Computed properties of Nb4Pd4Si3Ge (Pm)

Nb4Pd4Si3Ge was built from NbPdSi (Pnma) by replacing 25% of the Si by Ge in an ordered pattern.

Method
VASP relaxed the cell in r2SCAN, with PBE PAW potentials (Si, Ge_d, Nb_sv, Pd), a 500 eV cutoff, Gaussian smearing of 0.1 eV. A copy was also relaxed with PBEsol (VASP) and the machine-learned potential PET-OMat-S.

Computing times, on virtual CPUs of a shared AMD EPYC server
Method | k-points | One run
r2SCAN (VASP) | 5×8×4 | 3.7 min on 8 CPUs
PBEsol (VASP) | 5×8×4 | 3.5 min on 4 CPUs
PET-OMat-S | n/a | under 1 s on 1 CPU
One run is the wall time to compute the 12-atom cell from scratch, at fixed geometry with those k-points, plus any analysis of its bands, orbitals and charges, which differs between methods.

The density of states is a broadened average over interpolated bands, and can be 20% or more from the value at the Fermi level itself. The k-mesh alone can make changes of about 3% in the density of states, so its trend here is hardly resolved.

Structure
The crystal is monoclinic (Pm). Its primitive cell in POSCAR format:
Nb4Pd4Si3Ge
1.0
6.492 0 -0.0009
0 3.7615 0
-0.0011 0 7.5038
Ge Si Nb Pd
1 3 4 4
Direct
0.7679 0.25 0.3665
0.2304 0.75 0.6312
0.7313 0.75 0.8703
0.2697 0.25 0.1313
0.5248 0.25 0.6645
0.4691 0.75 0.3368
0.9745 0.75 0.1601
0.0296 0.25 0.8383
0.645 0.25 0.0547
0.3513 0.75 0.937
0.8538 0.75 0.5711
0.1526 0.25 0.4381

Stability
At 0 K, PET-OMat-S finds no imaginary vibration in a supercell of 48 atoms.

Properties
Formation energy (eV/atom): r2SCAN gives −0.670, PBEsol gives −0.714, PET-OMat-S gives −0.656
Volume per atom (Å³): r2SCAN gives 15.27, PBEsol gives 15.00, PET-OMat-S gives 15.53
Bulk modulus (GPa): PET-OMat-S gives 186
Density of states within 0.4 eV of E_F (states/eV per atom): r2SCAN gives 0.53, PBEsol gives 0.58

It has no band gap in r2SCAN, and the states at the Fermi level are mainly Nb d and Pd d.